Relaxed structures: Hf3ZrO8

One point defect at a time was put into Hf3ZrO8: O vacancy (next to 1 Hf and 1 Zr); Hf vacancy (site 2 of 2); H interstitial. The perfect cell has 24 atoms. Its lattice was held, and the atoms relaxed.

A neutral O vacancy (next to 1 Hf and 1 Zr) in Hf3ZrO8 (I-42m), 24-atom cell, relaxed in PBE (VASP):
23
Lattice="2.5436 2.5436 -5.2419 2.5436 2.5436 5.2419 5.0873 -5.0873 0" pbc="T T T"
Zr 2.574 2.513 -5.182
O 6.347 -1.26 -3.644
O 3.697 1.391 -3.542
Hf 5.14 -2.575 -2.607
Hf 7.662 -0.052 -2.607
O 3.902 -1.215 -1.605
O 6.302 1.185 -1.605
O 1.372 1.266 -1.603
O 3.821 3.715 -1.603
O 6.411 -1.324 -1.002
Hf 2.656 2.432 -0.092
Zr 5.105 -0.018 -0.013
O 6.328 -3.704 1.012
O 3.694 -1.244 1.006
O 8.791 -1.24 1.012
O 6.331 1.394 1.006
O 3.792 1.296 1.521
O 6.184 -1.097 1.72
Hf 2.601 -0.029 2.604
Hf 5.116 2.486 2.604
O 6.392 -1.305 4.229
O 3.853 1.235 4.196
Hf 5.13 -0.043 5.221

A neutral H interstitial in Hf3ZrO8 (I-42m), 24-atom cell, spin-polarized, relaxed in PBE (VASP):
25
Lattice="2.5436 2.5436 -5.2419 2.5436 2.5436 5.2419 5.0873 -5.0873 0" pbc="T T T"
O 6.555 -1.162 -3.639
O 3.995 1.359 -3.582
Hf 2.722 0.071 -2.71
Hf 5.302 -2.43 -2.63
O 3.697 -1.477 -1.689
O 1.128 1.01 -1.728
O 6.177 1.008 -1.709
O 3.694 3.545 -1.654
O 6.242 -1.54 -0.955
O 3.541 0.951 -0.835
H 2.971 0.348 -0.277
Hf 2.775 -2.429 0.037
Zr 0.228 0.114 0.019
Hf 7.809 -2.328 0.095
Zr 5.401 0.074 0.058
O 3.985 -1.137 1.026
O 1.499 1.368 1.05
O 6.587 1.375 1.065
O 4.005 3.945 1.062
O 6.543 -1.198 1.582
O 4.005 1.374 1.56
Hf 5.292 -2.465 2.643
Hf 2.775 0.118 2.598
O 6.215 -1.481 4.298
O 3.691 0.989 4.317
